Relaxed structures: Ba2SrSn3O9

In Ba2SrSn3O9, one Sn atom in 6 (site 1 of 2) was replaced by V, Fe or Ga. All runs used one cell of 30 atoms, in which the atoms and the lattice relaxed.

V substituting for Sn (site 1 of 2) in Ba2SrSn3O9 (P4/mmm), 1 in 6, spin-polarized, relaxed in PBEsol (VASP):
30
Lattice="-4.0835 0 -4.0835 -4.0835 0 4.0835 4.0835 12.174 0" pbc="T T T"
Ba -2.042 2.047 -2.042
O -4.083 4.173 -2.05
Sr -2.042 6.174 -2.042
O 0 8.054 -1.989
Ba -2.042 10.035 -2.042
O 0 12.14 -2.036
O -4.083 2.041 0
O 0 2.048 0
Sn -4.083 4.097 0
Sn 0 4.126 0
O -6.133 4.173 0
O -2.034 4.173 0
O -4.084 6.105 0
O 0 6.226 0
Sn -4.083 8.088 0
O -1.989 8.054 0
V 0 8.063 0
O 1.989 8.054 0
O 0 9.975 0
O -4.083 10.107 0
O -2.036 12.14 0
Sn 0 12.117 0
O 2.036 12.14 0
Sn -4.083 12.158 0
Ba -2.042 2.047 2.042
O -4.083 4.173 2.05
Sr -2.042 6.174 2.042
O 0 8.054 1.989
Ba -2.042 10.035 2.042
O 0 12.14 2.036

Fe substituting for Sn (site 1 of 2) in Ba2SrSn3O9 (P4/mmm), 1 in 6, spin-polarized, relaxed in PBEsol (VASP):
30
Lattice="-4.0778 0 -4.0778 -4.0778 0 4.0778 4.0778 12.1776 0" pbc="T T T"
Ba -2.039 2.05 -2.039
O -4.078 4.159 -2.046
Sr -2.039 6.18 -2.039
O 0 8.053 -1.99
Ba -2.039 10.037 -2.039
O 0 12.153 -2.034
O -4.078 2.037 0
O 0 2.051 0
Sn -4.078 4.092 0
Sn 0 4.133 0
O -6.124 4.159 0
O -2.032 4.159 0
O -4.078 6.096 0
O 0 6.219 0
Sn -4.078 8.091 0
O -1.99 8.053 0
Fe 0 8.073 0
O 1.99 8.053 0
O 0 9.998 0
O -4.078 10.124 0
Sn 0 12.122 0
Sn -4.078 12.168 0
O -2.034 12.153 0
O 2.034 12.153 0
Ba -2.039 2.05 2.039
O -4.078 4.159 2.046
Sr -2.039 6.18 2.039
O 0 8.053 1.99
Ba -2.039 10.037 2.039
O 0 12.153 2.034

Ga substituting for Sn (site 1 of 2) in Ba2SrSn3O9 (P4/mmm), 1 in 6, spin-polarized, relaxed in PBEsol (VASP):
30
Lattice="-4.0855 0 -4.0855 -4.0855 0 4.0855 4.0855 12.2438 0" pbc="T T T"
O -4.085 -0.001 -2.044
Ba -2.043 2.055 -2.043
O -4.085 4.154 -2.043
Sr -2.043 6.207 -2.043
O 0 8.086 -2.014
Ba -2.043 10.119 -2.043
O -6.129 -0.001 0
O -2.042 -0.001 0
Sn 0 0 0
O -4.085 2.042 0
O 0 2.071 0
Sn -4.085 4.102 0
O -6.128 4.154 0
O -2.043 4.154 0
Sn 0 4.15 0
O -4.085 6.119 0
O 0 6.183 0
Sn -4.085 8.135 0
O -2.014 8.086 0
Ga 0 8.136 0
O 2.014 8.086 0
O 0 10.13 0
O -4.085 10.186 0
Sn 0 12.194 0
O -4.085 -0.001 2.044
Ba -2.043 2.055 2.043
O -4.085 4.154 2.043
Sr -2.043 6.207 2.043
O 0 8.086 2.014
Ba -2.043 10.119 2.043
